Relaxed structures: TaRu

In TaRu, every Ta atom was replaced by Nb or W. Each began in the structure of TaRu, and the atoms and the lattice relaxed within its symmetry.

TaRu (Cmmm), relaxed in LDA (GPAW):
{"group": "Cmmm", "cell": {"a": 6.066, "b": 6.684, "c": 2.989}, "sites": [["Ru", "4j", 0, 0.2711, 0.5], ["Ta", "4g", 0.2356, 0, 0]]}

TaRu (Cmmm), relaxed in r2SCAN+SOC (our DFT code):
{"group": "Cmmm", "cell": {"a": 6.12, "b": 6.777, "c": 3.033}, "sites": [["Ru", "4j", 0, 0.2711, 0.5], ["Ta", "4g", 0.2365, 0, 0]]}

TaRu (Cmmm), relaxed in r2SCAN-L (VASP):
{"group": "Cmmm", "cell": {"a": 6.15, "b": 6.808, "c": 3.046}, "sites": [["Ru", "4j", 0, 0.2707, 0.5], ["Ta", "4g", 0.2366, 0, 0]]}

TaRu (Cmmm), relaxed in HSE06 (our DFT code):
{"group": "Cmmm", "cell": {"a": 6.095, "b": 6.78, "c": 3.026}, "sites": [["Ru", "4j", 0, 0.2737, 0.5], ["Ta", "4g", 0.2355, 0, 0]]}

NbRu (Cmmm), unstable to distortion according to a learned potential, relaxed in r2SCAN (our DFT code):
{"group": "Cmmm", "cell": {"a": 6.151, "b": 6.765, "c": 3.031}, "sites": [["Nb", "4g", 0.2344, 0, 0], ["Ru", "4j", 0, 0.2731, 0.5]]}

NbRu (Cmmm), unstable to distortion according to a learned potential, relaxed in PBEsol (our DFT code):
{"group": "Cmmm", "cell": {"a": 6.123, "b": 6.714, "c": 3.009}, "sites": [["Nb", "4g", 0.234, 0, 0], ["Ru", "4j", 0, 0.2727, 0.5]]}

NbRu (Cmmm), unstable to distortion according to a learned potential, relaxed in LDA (GPAW):
{"group": "Cmmm", "cell": {"a": 6.075, "b": 6.666, "c": 2.983}, "sites": [["Nb", "4g", 0.2334, 0, 0], ["Ru", "4j", 0, 0.2731, 0.5]]}

NbRu (Cmmm), unstable to distortion according to a learned potential, relaxed in r2SCAN+SOC (our DFT code):
{"group": "Cmmm", "cell": {"a": 6.152, "b": 6.766, "c": 3.032}, "sites": [["Nb", "4g", 0.2344, 0, 0], ["Ru", "4j", 0, 0.2731, 0.5]]}

NbRu (Cmmm), unstable to distortion according to a learned potential, relaxed in r2SCAN-L (VASP):
{"group": "Cmmm", "cell": {"a": 6.181, "b": 6.784, "c": 3.042}, "sites": [["Nb", "4g", 0.2343, 0, 0], ["Ru", "4j", 0, 0.2725, 0.5]]}

NbRu (Cmmm), unstable to distortion according to a learned potential, relaxed in HSE06 (our DFT code):
{"group": "Cmmm", "cell": {"a": 6.093, "b": 6.78, "c": 3.011}, "sites": [["Nb", "4g", 0.2335, 0, 0], ["Ru", "4j", 0, 0.2753, 0.5]]}

WRu (Cmmm), relaxed in r2SCAN (our DFT code):
{"group": "Cmmm", "cell": {"a": 6.063, "b": 6.765, "c": 2.882}, "sites": [["Ru", "4j", 0, 0.2855, 0.5], ["W", "4g", 0.2092, 0, 0]]}

WRu (Cmmm), relaxed in PBEsol (our DFT code):
{"group": "Cmmm", "cell": {"a": 6.092, "b": 6.699, "c": 2.858}, "sites": [["Ru", "4j", 0, 0.2865, 0.5], ["W", "4g", 0.2092, 0, 0]]}

WRu (Cmmm), relaxed in LDA (GPAW):
{"group": "Cmmm", "cell": {"a": 6.07, "b": 6.639, "c": 2.833}, "sites": [["Ru", "4j", 0, 0.2872, 0.5], ["W", "4g", 0.2086, 0, 0]]}

WRu (Cmmm), relaxed in r2SCAN+SOC (our DFT code):
{"group": "Cmmm", "cell": {"a": 6.065, "b": 6.764, "c": 2.882}, "sites": [["Ru", "4j", 0, 0.2857, 0.5], ["W", "4g", 0.2094, 0, 0]]}

WRu (Cmmm), relaxed in r2SCAN-L (VASP):
{"group": "Cmmm", "cell": {"a": 6.11, "b": 6.799, "c": 2.894}, "sites": [["Ru", "4j", 0, 0.2858, 0.5], ["W", "4g", 0.2093, 0, 0]]}

WRu (Cmmm), relaxed in HSE06 (our DFT code):
{"group": "Cmmm", "cell": {"a": 5.988, "b": 6.769, "c": 2.887}, "sites": [["Ru", "4j", 0, 0.2842, 0.5], ["W", "4g", 0.2091, 0, 0]]}

WRu (Cmmm), held on the lattice of TaRu, relaxed in r2SCAN (our DFT code):
{"group": "Cmmm", "cell": {"a": 6.117, "b": 6.781, "c": 3.033}, "sites": [["Ru", "4j", 0, 0.2847, 0.5], ["W", "4g", 0.2077, 0, 0]]}

WRu (Cmmm), held on the lattice of TaRu, relaxed in PBEsol (our DFT code):
{"group": "Cmmm", "cell": {"a": 6.101, "b": 6.737, "c": 3.014}, "sites": [["Ru", "4j", 0, 0.2852, 0.5], ["W", "4g", 0.2086, 0, 0]]}

WRu (Cmmm), held on the lattice of TaRu, relaxed in LDA (GPAW):
{"group": "Cmmm", "cell": {"a": 6.066, "b": 6.685, "c": 2.989}, "sites": [["Ru", "4j", 0, 0.2856, 0.5], ["W", "4g", 0.2083, 0, 0]]}

WRu (Cmmm), held on the lattice of TaRu, relaxed in r2SCAN+SOC (our DFT code):
{"group": "Cmmm", "cell": {"a": 6.12, "b": 6.777, "c": 3.033}, "sites": [["Ru", "4j", 0, 0.2849, 0.5], ["W", "4g", 0.208, 0, 0]]}

WRu (Cmmm), held on the lattice of TaRu, relaxed in r2SCAN-L (VASP):
{"group": "Cmmm", "cell": {"a": 6.15, "b": 6.808, "c": 3.045}, "sites": [["Ru", "4j", 0, 0.285, 0.5], ["W", "4g", 0.2081, 0, 0]]}

WRu (Cmmm), held on the lattice of TaRu, relaxed in HSE06 (our DFT code):
{"group": "Cmmm", "cell": {"a": 6.094, "b": 6.781, "c": 3.026}, "sites": [["Ru", "4j", 0, 0.2836, 0.5], ["W", "4g", 0.2067, 0, 0]]}
